LiMgPt3Si (R3m)

LiMgPt3Si was built from Mg2Pt3Si (R-3m) by replacing 50% of the Mg by Zn in an ordered pattern, then replacing Zn by Li.

Method
Structure relaxed by r2SCAN in our DFT code. Relaxed separately: the hybrid HSE06 (our DFT code) and the machine-learned potential PET-OMAD-S.

Computing times, on virtual CPUs of a shared AMD EPYC server
Method | k-points | One run
r2SCAN (our DFT code) | 9×9×9 | 59 s on 1 CPU
v2-sregTM (VASP) | 9×9×9 | not given
r2SCAN+D3(BJ) (our DFT code) | 9×9×9 | 35 s on 1 CPU
HSE06 (our DFT code) | 9×9×9 | 50 s on 8 CPUs
PET-OMAD-S | n/a | under 1 s on 1 CPU
One run is the wall time to compute the 6-atom cell from scratch, at fixed geometry with those k-points, plus any analysis of its bands, orbitals and charges, which differs between methods.

HSE06 tends to make a metal's bands too wide and its moments too large, so a GGA is often nearer to measurement. The density of states is a broadened average over interpolated bands, and can be 20% or more from the value at the Fermi level itself.

Properties
Property | r2SCAN | HSE06 | PET-OMAD-S
Formation energy (eV/atom) | −0.823 | −0.895 | −0.781
Volume per atom (Å³) | 15.67 | 15.61 | 15.51
Bulk modulus (GPa) | n/a | n/a | 151
Density of states at E_F (states/eV per atom) | 0.31 | 0.25 | n/a

It has no band gap in r2SCAN, and the states at the Fermi level are mainly Pt d and Si p. It has none in HSE06 either.

Stability
At 0 K, PET-OMAD-S finds no imaginary vibration in a supercell of 48 atoms.

Structure
The crystal is trigonal, R3m (No. 160, hexagonal axes), with a = 5.412 Å, c = 11.120 Å. Its sites are Mg 3a (0, 0, 0.3790); Li 3a (0, 0, 0.6280); Si 3a (0, 0, 0.9977); Pt 9b (0.3334, 0.1667, 0.1651).